Orthorhombic Gd2Ni3Ge5 from first principles

The starting structure is that of Ce2Ni3Ge5 (Ibam), with Ce replaced by Gd.

Method
VASP relaxed the atoms and the lattice in PBE+U, with PBE PAW potentials (Ni_pv, Ge_d, Gd), a 520 eV cutoff, Gaussian smearing of 0.1 eV, U = 6 eV on Gd f and 5×5×5 k-points along the computed cell's own vectors. The spins are collinear and spin–orbit coupling is left out, so no moment has an orbital part. An atom's moment is the part within a sphere round it, so the atoms' moments needn't add up to the cell's. In a test, a search of spin orders like the one below ended with antiparallel spins for three in four known antiferromagnets, and with parallel ones for seven in eight ferromagnets.

Computing times, on virtual CPUs of a shared Intel Xeon server
Method | k-points | Work | Runs | Total CPU time
PBE+U (VASP) | 5×5×5 | 1 cell of 20 atoms, relaxed | 6 | 54 h
A total includes any relaxation, mostly from another method's geometry, and further runs for band edges, spin states, other properties or references, whose cells and meshes can differ.

The PBE+U formation energy is against the pure elements, each relaxed by the same method, and has no fitted corrections. In a test on known compounds, such values lay typically 0.05 eV per atom from measured enthalpies, and over 0.18 in one case of ten. It doesn't show whether the crystal is stable against other compounds.

Structure
The crystal is orthorhombic (Ibam). Its 20-atom cell in POSCAR format:
Gd2Ni3Ge5
1.0
-4.8928 5.8383 2.9607
4.8928 -5.8383 2.9607
4.8928 5.8383 -2.9607
Ni Ge Gd
6 10 4
Direct
0.8633 0.8914 0.7548
0.1367 0.1086 0.2452
0.3633 0.6086 0.9719
0.6367 0.3914 0.0281
0.25 0.75 0.5
0.75 0.25 0.5
0.9813 0.25 0.7313
0.0187 0.75 0.2687
0.5187 0.25 0.2687
0.4813 0.75 0.7313
0.9009 0.6584 0.5593
0.0991 0.3416 0.4407
0.4009 0.8416 0.2425
0.5991 0.1584 0.7575
0.25 0.25 0
0.75 0.75 0
0.6346 0.735 0.3696
0.3654 0.265 0.6304
0.1346 0.765 0.8997
0.8654 0.235 0.1003

Spin moments in μB, in the same order of atoms:
PBE+U: 0.02 −0.02 0.02 −0.02 0.00 0.00 0.00 0.00 0.00 0.00 0.00 0.00 0.00 0.00 0.00 0.00 6.91 −6.91 6.91 −6.91

Results
Property | Method and value
Net spin moment of the 20-atom cell | PBE+U gives 0.00 μB
Formation energy | PBE+U gives −0.625 eV/atom
Volume | PBE+U gives 16.91 Å³ per atom

In PBE+U the state given has antiparallel spins that cancel, and no gap or one of under 0.1 eV. Its spins started with sizes of 7 μB on Gd. The crystal was first relaxed from a start with the spin of Gd opposed to those of the 3d metals, and two other patterns of signs were then tried at that geometry. The lower lay 4 meV per atom of Gd below the first state, so it was relaxed in its turn and is the one given. The first had parallel spins, with a net moment of 28.17 μB for this cell. So small a difference leaves the true order open. The relaxation kept the symmetry of the atoms and their starting spins. Any distortions of under 0.02 Å were then averaged out.